Relaxed structures: PuSn3

In PuSn3, every Sn atom was replaced by Al, Ge or In. Each began in the structure of PuSn3, and the atoms and the lattice relaxed within its symmetry.

PuSn3 (Pm-3m), spin-polarized, not the ground state, relaxed in PBEsol (our DFT code):
{"group": "Pm-3m", "cell": {"a": 4.591}, "sites": [["Pu", "1a", 0, 0, 0], ["Sn", "3c", 0, 0.5, 0.5]]}

PuSn3 (Pm-3m), spin-polarized, not the ground state, relaxed in LDA (our DFT code):
{"group": "Pm-3m", "cell": {"a": 4.546}, "sites": [["Pu", "1a", 0, 0, 0], ["Sn", "3c", 0, 0.5, 0.5]]}

PuSn3 (Pm-3m), spin-polarized, not the ground state, relaxed in SCAN+rVV10 (VASP):
{"group": "Pm-3m", "cell": {"a": 4.615}, "sites": [["Pu", "1a", 0, 0, 0], ["Sn", "3c", 0, 0.5, 0.5]]}

PuSn3 (Pm-3m), spin-polarized, not the ground state, relaxed in r2SCAN (our DFT code):
{"group": "Pm-3m", "cell": {"a": 4.68}, "sites": [["Pu", "1a", 0, 0, 0], ["Sn", "3c", 0, 0.5, 0.5]]}

PuSn3 (Pm-3m), spin-polarized, not the ground state, relaxed in HSE06 (our DFT code):
{"group": "Pm-3m", "cell": {"a": 4.662}, "sites": [["Pu", "1a", 0, 0, 0], ["Sn", "3c", 0, 0.5, 0.5]]}

PuAl3 (Pm-3m), spin-polarized, not the ground state, relaxed in PBEsol (our DFT code):
{"group": "Pm-3m", "cell": {"a": 4.225}, "sites": [["Al", "3c", 0, 0.5, 0.5], ["Pu", "1a", 0, 0, 0]]}

PuAl3 (Pm-3m), spin-polarized, not the ground state, relaxed in LDA (our DFT code):
{"group": "Pm-3m", "cell": {"a": 4.186}, "sites": [["Al", "3c", 0, 0.5, 0.5], ["Pu", "1a", 0, 0, 0]]}

PuAl3 (Pm-3m), spin-polarized, not the ground state, relaxed in SCAN+rVV10 (VASP):
{"group": "Pm-3m", "cell": {"a": 4.218}, "sites": [["Al", "3c", 0, 0.5, 0.5], ["Pu", "1a", 0, 0, 0]]}

PuAl3 (Pm-3m), spin-polarized, not the ground state, relaxed in r2SCAN (our DFT code):
{"group": "Pm-3m", "cell": {"a": 4.268}, "sites": [["Al", "3c", 0, 0.5, 0.5], ["Pu", "1a", 0, 0, 0]]}

PuAl3 (Pm-3m), spin-polarized, not the ground state, relaxed in HSE06 (our DFT code):
{"group": "Pm-3m", "cell": {"a": 4.253}, "sites": [["Al", "3c", 0, 0.5, 0.5], ["Pu", "1a", 0, 0, 0]]}

PuGe3 (Pm-3m), spin-polarized, not the ground state, relaxed in LDA (our DFT code):
{"group": "Pm-3m", "cell": {"a": 4.14}, "sites": [["Ge", "3c", 0, 0.5, 0.5], ["Pu", "1a", 0, 0, 0]]}

PuGe3 (Pm-3m), spin-polarized, not the ground state, relaxed in SCAN+rVV10 (VASP):
{"group": "Pm-3m", "cell": {"a": 4.177}, "sites": [["Ge", "3c", 0, 0.5, 0.5], ["Pu", "1a", 0, 0, 0]]}

PuGe3 (Pm-3m), spin-polarized, not the ground state, relaxed in r2SCAN (our DFT code):
{"group": "Pm-3m", "cell": {"a": 4.272}, "sites": [["Ge", "3c", 0, 0.5, 0.5], ["Pu", "1a", 0, 0, 0]]}

PuGe3 (Pm-3m), spin-polarized, not the ground state, relaxed in HSE06 (our DFT code):
{"group": "Pm-3m", "cell": {"a": 4.263}, "sites": [["Ge", "3c", 0, 0.5, 0.5], ["Pu", "1a", 0, 0, 0]]}

PuIn3 (Pm-3m), spin-polarized, not the ground state, relaxed in PBEsol (our DFT code):
{"group": "Pm-3m", "cell": {"a": 4.581}, "sites": [["In", "3c", 0, 0.5, 0.5], ["Pu", "1a", 0, 0, 0]]}

PuIn3 (Pm-3m), spin-polarized, not the ground state, relaxed in LDA (our DFT code):
{"group": "Pm-3m", "cell": {"a": 4.524}, "sites": [["In", "3c", 0, 0.5, 0.5], ["Pu", "1a", 0, 0, 0]]}

PuIn3 (Pm-3m), spin-polarized, not the ground state, relaxed in SCAN+rVV10 (VASP):
{"group": "Pm-3m", "cell": {"a": 4.589}, "sites": [["In", "3c", 0, 0.5, 0.5], ["Pu", "1a", 0, 0, 0]]}

PuIn3 (Pm-3m), spin-polarized, not the ground state, relaxed in r2SCAN (our DFT code):
{"group": "Pm-3m", "cell": {"a": 4.658}, "sites": [["In", "3c", 0, 0.5, 0.5], ["Pu", "1a", 0, 0, 0]]}

PuIn3 (Pm-3m), spin-polarized, not the ground state, relaxed in HSE06 (our DFT code):
{"group": "Pm-3m", "cell": {"a": 4.651}, "sites": [["In", "3c", 0, 0.5, 0.5], ["Pu", "1a", 0, 0, 0]]}
